Relaxed structures: Te

One point defect at a time was put into pure Te: Te vacancy; Te interstitial. The perfect cell has 27 atoms. Its lattice was held, and the atoms relaxed.

A neutral Te interstitial in Te (P3121), 27-atom cell, relaxed in PBE+D3(BJ) (GPAW):
28
Lattice="-6.4463 -3.7218 5.9554 0 7.4436 5.9554 -6.4463 3.7218 -5.9554" pbc="T T T"
Te -5.034 2.79 -4.234
Te -6.115 5.309 -3.879
Te -7.372 4.791 -1.382
Te -2.777 2.733 -0.057
Te -11.052 2.864 -0.099
Te -4.875 6.348 0.048
Te -7.02 2.404 0.138
Te -5.196 3.677 1.936
Te -1.212 4.118 1.904
Te -7.435 7.383 1.888
Te -7.301 -0.083 2.05
Te -9.323 3.793 2.046
Te -2.942 0.036 2.055
Te -3.021 7.43 2.069
Te -4.901 1.235 3.832
Te -9.237 1.091 3.945
Te -9.145 8.543 3.903
Te -11.3 4.72 3.957
Te -6.978 4.914 3.977
Te -3.064 4.932 4.084
Te -4.921 8.384 4.115
Te -0.735 6.091 5.802
Te -8.944 6.328 5.784
Te -7.067 2.753 5.906
Te -3.069 2.782 6.073
Te -4.852 6.345 6.183
Te -5.278 3.65 8.057
Te -7.094 4.719 10.09
